Computed properties of ScNbZr2F6 (Amm2)

This crystal was modelled from ScNbSn2F6 (Amm2; itself made from ZrCoH3 by substitution) by replacing Sn by Zr.

How was it computed?
We optimised the atoms and lattice with plane-wave rVV10 in the DFT code, keeping the symmetry.

Computing times, on virtual CPUs of a shared Intel Xeon (Granite Rapids) server
Method | k-points | One run
rVV10 | 5×11×11 | 2.8 min on 2 CPUs
One run is the wall time to compute the 10-atom cell from scratch, at fixed geometry with those k-points, plus any analysis of its bands, orbitals and charges, which differs between methods.

An atom moved by 1.3 Å as the cell relaxed, so its bonds may not be those that it was built with. The cell's proportions changed by 23% as it relaxed. A machine-learned potential finds that this structure, once disturbed, distorts and gains at least 178 meV per atom. The geometry comes from the rVV10 functional, which tends to make lattice constants too large, by up to about 3%.

Where are the atoms?
{"space_group": "Amm2 (No. 38)", "abc_angstrom": [5.632, 3.157, 17.638], "angles": [90, 90, 90], "sites": [["F", "2b", 0.5, 0, 0.61], ["F", "4c", 0.2121, 0, 0.1863], ["F", "4c", 0.2937, 0, 0.8204], ["F", "2a", 0, 0, 0.3125], ["Sc", "2a", 0, 0, 0.7257], ["Nb", "2b", 0.5, 0, 0.3939], ["Zr", "2b", 0.5, 0, 0.03], ["Zr", "2a", 0, 0, 0.9146]]}

Sc has 8 F at 2.10 to 2.35 Å; Nb has 4 F at 2.35 Å.

What does the calculation predict?
Formation energy (eV/atom): rVV10 gives −2.557
Volume per atom (Å³): rVV10 gives 15.68

It has no band gap in rVV10. r2SCAN+rVV10 in a DFT program has no result, as its relaxation didn't settle in 14 steps.